Tetragonal Co5AgCu from first principles

This crystal was built from Co5NiCu (I4mm; itself made from Co by substitution) by replacing Ni by Ag.

The DFT code relaxed the cell in PBEsol, with the DFT code's soft PAW datasets, plane waves to 420 eV, Gaussian smearing of 0.1 eV. A copy was also relaxed with the machine-learned potential PET-OMat-S and r2SCAN.

Computing times, on virtual CPUs of a shared AMD EPYC server
Method | k-points | One run
PBEsol | 16×16×16 | 4.3 min on 2 CPUs
r2SCAN | 16×16×16 | 3.5 min on 2 CPUs
PET-OMat-S | n/a | 1.2 s on 1 CPU
One run is the wall time to compute the 7-atom cell from scratch, at fixed geometry with those k-points, plus any analysis of its bands, orbitals and charges, which differs between methods.

The density of states is a broadened average over interpolated bands, and can be 20% or more from the value at the Fermi level itself. The spins were started parallel, and another order may lie lower.

Property | Method and value
Formation energy (eV/atom) | PBEsol gives 0.214, PET-OMat-S gives 0.199, r2SCAN gives 0.182
Spin moment per atom (μB) | PBEsol gives 1.16, r2SCAN gives 1.33
Volume per atom (Å³) | PBEsol gives 11.50, PET-OMat-S gives 12.04, r2SCAN gives 11.99
Bulk modulus (GPa) | PET-OMat-S gives 156
Density of states at E_F (states/eV per atom) | PBEsol gives 1.10, r2SCAN gives 0.76

It has no band gap in PBEsol, and the states at the Fermi level are mainly Co d.

At 0 K, PET-OMat-S finds no imaginary vibration at the zone centre. In PBEsol it is unstable against its elements.

The crystal is tetragonal, I4mm (No. 107), with a = 2.543 Å, c = 24.909 Å. Its sites are Co 2a (0, 0, 0.5621), 2a (0, 0, 0.7276), 2a (0, 0, 0.2912), 2a (0, 0, 0.8588), 2a (0, 0, 0.4227); Ag 2a (0, 0, 0.1445); Cu 2a (0, 0, 0.9931).